Computed properties of SrMgScPt2 (I-4m2)

SrMgScPt2 was built from SrMgTiPt2 (I-4m2) by replacing Ti by Sc.

How was it computed?
We optimised the atoms and lattice with plane-wave r2SCAN in our DFT code, keeping the symmetry. For comparison we relaxed it with the hybrid HSE06 (our DFT code), PBEsol (our DFT code) and the machine-learned potential PET-OMat-S.

Computing times, on virtual CPUs of a shared AMD EPYC server
Method | k-points | One run
r2SCAN (our DFT code) | 9×9×9 | 66 s on 1 CPU
PBEsol (our DFT code) | 9×9×9 | 44 s on 1 CPU
r2SCAN+rVV10 (VASP) | 9×9×9 | not given
HSE06 (our DFT code) | 7×7×7 | 52 s on 4 CPUs
PET-OMat-S | n/a | under 1 s on 1 CPU
One run is the wall time to compute the 5-atom cell from scratch, at fixed geometry with those k-points, plus any analysis of its bands, orbitals and charges, which differs between methods.

HSE06 tends to make a metal's bands too wide and its moments too large, so a GGA is often nearer to measurement. The density of states is a broadened average over interpolated bands, and can be 20% or more from the value at the Fermi level itself.

Where are the atoms?
data_SrMgScPt2
_symmetry_space_group_name_H-M 'I-4m2'
_symmetry_Int_Tables_number 119
_cell_length_a 4.339
_cell_length_b 4.339
_cell_length_c 11.879
_cell_angle_alpha 90
_cell_angle_beta 90
_cell_angle_gamma 90
loop_
_atom_site_label
_atom_site_fract_x
_atom_site_fract_y
_atom_site_fract_z
Mg1 0 0.5 0.25
Sc1 0.5 0 0.25
Sr1 0 0 0
Pt1 0 0 0.3861

What does the calculation predict?
Property | r2SCAN | HSE06 | PBEsol | PET-OMat-S
Formation energy (eV/atom) | −0.987 | −0.987 | −0.860 | −0.910
Volume per atom (Å³) | 22.36 | 22.52 | 21.85 | 22.81
Bulk modulus (GPa) | n/a | 79 | 83 | 74
Density of states at E_F (states/eV per atom) | 0.43 | 0.38 | 0.44 | n/a
Shear modulus (GPa) | n/a | 29 | 30 | 28
Debye temperature from elasticity (K) | n/a | 223 | 225 | 219
Highest phonon at Γ (cm⁻¹) | 304 | 298 | 305 | 291

It has no band gap in r2SCAN. It has none in HSE06 either.

What is known of its stability?
At 0 K, r2SCAN finds no imaginary vibration at the zone centre.